Relaxed structures: Sc7Cl12

In Sc7Cl12, one Sc atom in 14 (6-fold site) was replaced by Al or Zr. All runs used one cell of 38 atoms, in which the atoms and the lattice relaxed.

Sc7Cl12 (R-3), relaxed in r2SCAN (our DFT code):
{"group": "R-3", "cell": {"a": 12.91, "c": 8.798}, "sites": [["Cl", "18f", 0.0249, 0.5882, 0.1632], ["Cl", "18f", 0.0506, 0.1841, 0.8393], ["Sc", "3a", 0, 0, 0], ["Sc", "18f", 0.0464, 0.1667, 0.3406]]}

Sc7Cl12 (R-3), relaxed in PBEsol (our DFT code):
{"group": "R-3", "cell": {"a": 12.754, "c": 8.639}, "sites": [["Cl", "18f", 0.0231, 0.588, 0.1652], ["Cl", "18f", 0.0508, 0.1846, 0.8379], ["Sc", "3a", 0, 0, 0], ["Sc", "18f", 0.0475, 0.1687, 0.3416]]}

Sc7Cl12 (R-3), relaxed in HSE06 (our DFT code):
{"group": "R-3", "cell": {"a": 12.902, "c": 8.828}, "sites": [["Cl", "18f", 0.0277, 0.5882, 0.1607], ["Cl", "18f", 0.0511, 0.1856, 0.8432], ["Sc", "3a", 0, 0, 0], ["Sc", "18f", 0.045, 0.1622, 0.3373]]}

Sc7Cl12 (R-3), relaxed in vdW-DF-cx (SIESTA):
{"group": "R-3", "cell": {"a": 12.701, "c": 8.629}, "sites": [["Cl", "18f", 0.0233, 0.5893, 0.1658], ["Cl", "18f", 0.0521, 0.1886, 0.841], ["Sc", "3a", 0, 0, 0], ["Sc", "18f", 0.0476, 0.1671, 0.3396]]}

Al substituting for Sc (6-fold site) in Sc7Cl12 (R-3), 1 in 14, relaxed in r2SCAN (our DFT code):
{"group": "R-3", "cell": {"a": 12.973, "c": 17.561}, "sites": [["Al", "3a", 0, 0, 0], ["Cl", "18f", 0.0197, 0.5864, 0.9192], ["Cl", "18f", 0.0209, 0.5903, 0.4185], ["Cl", "18f", 0.044, 0.1631, 0.0775], ["Cl", "18f", 0.0518, 0.1828, 0.5815], ["Sc", "3b", 0, 0, 0.5], ["Sc", "18f", 0.0462, 0.1631, 0.3259], ["Sc", "18f", 0.049, 0.1778, 0.8229]]}

Al substituting for Sc (6-fold site) in Sc7Cl12 (R-3), 1 in 14, relaxed in PBEsol (our DFT code):
{"group": "R-3", "cell": {"a": 12.755, "c": 17.388}, "sites": [["Al", "3a", 0, 0, 0], ["Cl", "18f", 0.0193, 0.5874, 0.9185], ["Cl", "18f", 0.02, 0.5902, 0.4176], ["Cl", "18f", 0.0454, 0.1662, 0.0783], ["Cl", "18f", 0.0519, 0.1841, 0.5817], ["Sc", "3b", 0, 0, 0.5], ["Sc", "18f", 0.0475, 0.1667, 0.3272], ["Sc", "18f", 0.0497, 0.1766, 0.8234]]}

Al substituting for Sc (6-fold site) in Sc7Cl12 (R-3), 1 in 14, relaxed in HSE06 (our DFT code):
{"group": "R-3", "cell": {"a": 13.23, "c": 17.406}, "sites": [["Al", "3a", 0, 0, 0], ["Cl", "18f", 0.0235, 0.5819, 0.9193], ["Cl", "18f", 0.0249, 0.5939, 0.4205], ["Cl", "18f", 0.0424, 0.1592, 0.078], ["Cl", "18f", 0.0543, 0.1821, 0.5799], ["Sc", "3b", 0, 0, 0.5], ["Sc", "18f", 0.043, 0.1501, 0.3245], ["Sc", "18f", 0.0496, 0.1837, 0.8231]]}

Al substituting for Sc (6-fold site) in Sc7Cl12 (R-3), 1 in 14, relaxed in vdW-DF-cx (SIESTA):
{"group": "R-3", "cell": {"a": 12.678, "c": 17.397}, "sites": [["Al", "3a", 0, 0, 0], ["Cl", "18f", 0.0191, 0.5883, 0.9179], ["Cl", "18f", 0.0192, 0.5906, 0.4166], ["Cl", "18f", 0.047, 0.1705, 0.0773], ["Cl", "18f", 0.0536, 0.1886, 0.5801], ["Sc", "3b", 0, 0, 0.5], ["Sc", "18f", 0.0478, 0.1654, 0.3284], ["Sc", "18f", 0.0502, 0.1751, 0.8234]]}

Zr substituting for Sc (6-fold site) in Sc7Cl12 (R-3), 1 in 14, relaxed in r2SCAN (our DFT code):
{"group": "R-3", "cell": {"a": 12.98, "c": 17.325}, "sites": [["Cl", "18f", 0.0294, 0.5881, 0.9177], ["Cl", "18f", 0.032, 0.5883, 0.4191], ["Cl", "18f", 0.0513, 0.1858, 0.579], ["Cl", "18f", 0.0531, 0.1934, 0.0778], ["Sc", "3b", 0, 0, 0.5], ["Sc", "18f", 0.0446, 0.1629, 0.8404], ["Sc", "18f", 0.0458, 0.163, 0.3315], ["Zr", "3a", 0, 0, 0]]}

Zr substituting for Sc (6-fold site) in Sc7Cl12 (R-3), 1 in 14, relaxed in PBEsol (our DFT code):
{"group": "R-3", "cell": {"a": 12.835, "c": 16.978}, "sites": [["Cl", "18f", 0.0262, 0.5884, 0.9168], ["Cl", "18f", 0.0284, 0.5881, 0.4181], ["Cl", "18f", 0.0513, 0.1858, 0.5801], ["Cl", "18f", 0.0528, 0.1924, 0.0786], ["Sc", "3b", 0, 0, 0.5], ["Sc", "18f", 0.0457, 0.1649, 0.8376], ["Sc", "18f", 0.0473, 0.1668, 0.3304], ["Zr", "3a", 0, 0, 0]]}

Zr substituting for Sc (6-fold site) in Sc7Cl12 (R-3), 1 in 14, relaxed in HSE06 (our DFT code):
{"group": "R-3", "cell": {"a": 13.076, "c": 17.208}, "sites": [["Cl", "18f", 0.0318, 0.5869, 0.9179], ["Cl", "18f", 0.0369, 0.5878, 0.4202], ["Cl", "18f", 0.0514, 0.1848, 0.5783], ["Cl", "18f", 0.0536, 0.1959, 0.077], ["Sc", "3b", 0, 0, 0.5], ["Sc", "18f", 0.0432, 0.1608, 0.847], ["Sc", "18f", 0.0454, 0.159, 0.3316], ["Zr", "3a", 0, 0, 0]]}

Zr substituting for Sc (6-fold site) in Sc7Cl12 (R-3), 1 in 14, relaxed in vdW-DF-cx (SIESTA):
{"group": "R-3", "cell": {"a": 12.774, "c": 17.02}, "sites": [["Cl", "18f", 0.0265, 0.59, 0.9169], ["Cl", "18f", 0.0286, 0.5898, 0.418], ["Cl", "18f", 0.0521, 0.1894, 0.5786], ["Cl", "18f", 0.0539, 0.196, 0.0777], ["Sc", "3b", 0, 0, 0.5], ["Sc", "18f", 0.0458, 0.1639, 0.8382], ["Sc", "18f", 0.0473, 0.1654, 0.3313], ["Zr", "3a", 0, 0, 0]]}
